Li4ZnCd3P4 (P-43m)

This crystal was derived from LiZnP (F-43m) by replacing 75% of the Zn by Cd in an ordered pattern.

Method
The geometry is from PBE (VASP, 520 eV cutoff) under symmetry constraints. Single-point runs followed with the hybrid HSE06@PBE (GPAW). Values from the machine-learned potential PET-OMAD-S+D3(BJ) follow a separate relaxation.

Computing times, on virtual CPUs of a shared server
Method | k-points | One run
PBE (VASP) | 4×4×4 | not given
HSE06@PBE (GPAW) | 2×2×2 | 56 s on 2 CPUs
PET-OMAD-S+D3(BJ) | n/a | under 1 s on 1 CPU
One run is the wall time to compute the 12-atom cell from scratch, at fixed geometry with those k-points, plus any analysis of its bands, orbitals and charges, which differs between methods.

The formation energy's elemental references include orthorhombic P.

Structure
data_Li4ZnCd3P4
_symmetry_space_group_name_H-M 'P-43m'
_symmetry_Int_Tables_number 215
_cell_length_a 6.037
_cell_length_b 6.037
_cell_length_c 6.037
_cell_angle_alpha 90
_cell_angle_beta 90
_cell_angle_gamma 90
loop_
_atom_site_label
_atom_site_fract_x
_atom_site_fract_y
_atom_site_fract_z
Li1 0 0 0.5
Li2 0.5 0.5 0.5
P1 0.2401 0.2401 0.7599
Cd1 0 0.5 0.5
Zn1 0 0 0

Stability
At 0 K, PBE finds no imaginary vibration at the zone centre. Its PBE energy of mixing from LiZnP and LiCdP in the F-43m structure is +6 meV/atom.

Properties
Property | Method and value
Band gap (eV) | PBE gives 0.79, HSE06@PBE gives 1.50
Formation energy (eV/atom) | PBE gives −0.493, PET-OMAD-S+D3(BJ) gives −0.492
Volume per atom (Å³) | PBE gives 18.33, PET-OMAD-S+D3(BJ) gives 16.76
Bulk modulus (GPa) | PBE gives 56, PET-OMAD-S+D3(BJ) gives 71
Harmonic-mean electron mass (m_e) | PBE gives 0.086
Harmonic-mean hole mass (m_e) | PBE gives 0.18
Shear modulus (GPa) | PBE gives 39, PET-OMAD-S+D3(BJ) gives 43

In PBE the gap is direct in this ordered cell; the valence edge is mainly P p; the conduction edge is mainly P s and Cd s.